SnTaS2Se2 (P3m1)

SnTaS2Se2 was modelled from MoReS2Se2 (P3m1; itself made from MoS2 by substitution) by replacing Mo by Sn, then replacing Re by Ta.

How was it computed?
PBE+D3(BJ): plane-wave DFT, gave the structure

Computing times, on virtual CPUs of a shared Intel Xeon (Granite Rapids) server
Method | k-points | One run
PBE+D3(BJ) | 12×12×3 | 65 s on 1 CPU
One run is the wall time to compute the 6-atom cell from scratch, at fixed geometry with those k-points, plus any analysis of its bands, orbitals and charges, which differs between methods.

A machine-learned potential finds that this structure, once disturbed, distorts and gains at least 99 meV per atom. The density of states is a broadened average over interpolated bands, and can be 20% or more from the value at the Fermi level itself. The formation energy's elemental references include the S8 molecule.

Where are the atoms?
data_SnTaS2Se2
_symmetry_space_group_name_H-M 'P3m1'
_symmetry_Int_Tables_number 156
_cell_length_a 3.5
_cell_length_b 3.5
_cell_length_c 12.175
_cell_angle_alpha 90
_cell_angle_beta 90
_cell_angle_gamma 120
loop_
_atom_site_label
_atom_site_fract_x
_atom_site_fract_y
_atom_site_fract_z
S1 0.3333 0.6667 0.6173
S2 0 0 0.3943
Se1 0.3333 0.6667 0.8758
Se2 0 0 0.1131
Sn1 0.3333 0.6667 0.2622
Ta1 0 0 0.7373

What does the calculation predict?
Formation energy (eV/atom): PBE+D3(BJ) gives −0.546
Volume per atom (Å³): PBE+D3(BJ) gives 21.52
Density of states at E_F (states/eV per atom): PBE+D3(BJ) gives 0.49

It has no band gap in PBE+D3(BJ), and the states at the Fermi level are mainly Ta d and Se p.